Computed properties of Nb4Rh4Bi3Sb (P-43m)

Nb4Rh4Bi3Sb was derived from NbRhSb (F-43m) by replacing 75% of the Sb by Bi in an ordered pattern.

r2SCAN: meta-GGA DFT (our DFT code), gave the structure
HSE06: hybrid DFT (our DFT code), relaxed for itself
PBEsol: plane-wave DFT (our DFT code), relaxed for itself

Computing times, on virtual CPUs of a shared AMD EPYC server
Method | k-points | One run
r2SCAN (our DFT code) | 6×6×6 | 2.7 min on 1 CPU
PBEsol (our DFT code) | 6×6×6 | 2 min on 1 CPU
r2SCAN (our DFT code, second run) | 6×6×6 | 1.7 min on 1 CPU
HSE06 (our DFT code) | 6×6×6 | 1.8 min on 16 CPUs
PBEsol+DMFT (w2dynamics) | 6×6×6 | not given
One run is the wall time to compute the 12-atom cell from scratch, at fixed geometry with those k-points, plus any analysis of its bands, orbitals and charges, which differs between methods. DMFT's k-points and times are for primitive cells, which can have fewer atoms, and one run covers its bands and all the iterations of its loop.

r2SCAN tends to overstate a metal's moments. HSE06 tends to make a metal's bands too wide and its moments too large, so a GGA is often nearer to measurement. The density of states is a broadened average over interpolated bands, and can be 20% or more from the value at the Fermi level itself. The spins were started parallel, and another order may lie lower.

The crystal is cubic (P-43m). Its primitive cell in extended XYZ format, in Å:
12
Lattice="0 -6.2839 0 -6.2839 0 0 0 0 -6.2839" pbc="T T T"
Nb 0 0 0
Nb -3.142 0 -3.142
Nb 0 -3.142 -3.142
Nb -3.142 -3.142 0
Rh -1.506 -1.506 -1.635
Rh -4.777 -1.506 -4.648
Rh -1.506 -4.777 -4.648
Rh -4.777 -4.777 -1.635
Bi -3.142 -3.142 -3.142
Bi 0 -3.142 0
Bi -3.142 0 0
Sb 0 0 -3.142

Property | r2SCAN | HSE06 | PBEsol
Formation energy (eV/atom) | −0.206 | −0.327 | −0.118
Spin moment per atom (μB) | 0.33 | 0.33 | 0.28
Volume per atom (Å³) | 20.68 | 20.40 | 20.21
Bulk modulus (GPa) | n/a | n/a | 151
Density of states within 0.4 eV of E_F (states/eV per atom) | 0.75 | 0.45 | 1.06
Shear modulus (GPa) | n/a | n/a | 36

It has no band gap in r2SCAN, and the states at the Fermi level are mainly Nb d. It has none in HSE06 either. Local-orbital PBEsol in the program SIESTA disagrees on the spin moment per atom, giving 0.00 μB. Dynamical mean-field theory (PBEsol+DMFT in w2dynamics; U = 3 eV and J = 0.48 eV on Nb d; a static U of 2 eV on Sb p) describes the paramagnet at 600 K. Such results depend on U and J, and some true Mott insulators stay metals. The paramagnet is a metal whose quasiparticles are damped, so its mass enhancement is rough. It has a mass enhancement of 1.3 and unscreened d moments of up to 1.1 μB.

At 0 K, r2SCAN finds no imaginary vibration at the zone centre. Its r2SCAN energy of mixing from NbRhSb and NbRhBi in the F-43m structure is −6 meV/atom.